Trigonal Cd5S4Te from first principles

This crystal was modelled from Mg5S4Te (R-3m; itself made from MgS by substitution) by replacing Mg by Cd.

We optimised the atoms and lattice with plane-wave PBEsol in VASP, keeping the symmetry. For comparison we relaxed it with the machine-learned potential PET-MAD-S 1.6.

Computing times, on virtual CPUs of a shared server
Method | k-points | One run
PBEsol (VASP) | 9×9×9 | 3.7 min on 2 CPUs
LAK (VASP) | 9×9×9 | 5.8 min on 12 CPUs
PET-MAD-S 1.6 | n/a | under 1 s on 1 CPU
One run is the wall time to compute the 10-atom cell from scratch, at fixed geometry with those k-points, plus any analysis of its bands, orbitals and charges, which differs between methods.

The density of states is a broadened average over interpolated bands, and can be 20% or more from the value at the Fermi level itself. The formation energy's elemental references include the S8 molecule.

Property | PBEsol | PET-MAD-S 1.6
Formation energy (eV/atom) | −0.460 | −0.661
Volume per atom (Å³) | 21.12 | 21.59
Bulk modulus (GPa) | n/a | 74
Density of states at E_F (states/eV per atom) | 0.14 | n/a

It has no band gap in PBEsol, and the states at the Fermi level are mainly Te p and Cd s.

At 0 K, PET-MAD-S 1.6 finds no imaginary vibration in a supercell of 40 atoms.

The crystal is trigonal (R-3m). Its primitive cell in POSCAR format:
Cd5S4Te
1.0
-3.8848 0 0
-1.9424 -3.3644 0
0 -2.2429 16.16
Cd S Te
5 4 1
Direct
0.7069 0.5861 0.1208
0.2931 0.4139 0.8792
0.8964 0.2072 0.6892
0.5 0 0.5
0.1036 0.7928 0.3108
0.5956 0.8088 0.7868
0.1985 0.603 0.5955
0.8015 0.397 0.4045
0.4044 0.1912 0.2132
0 0 0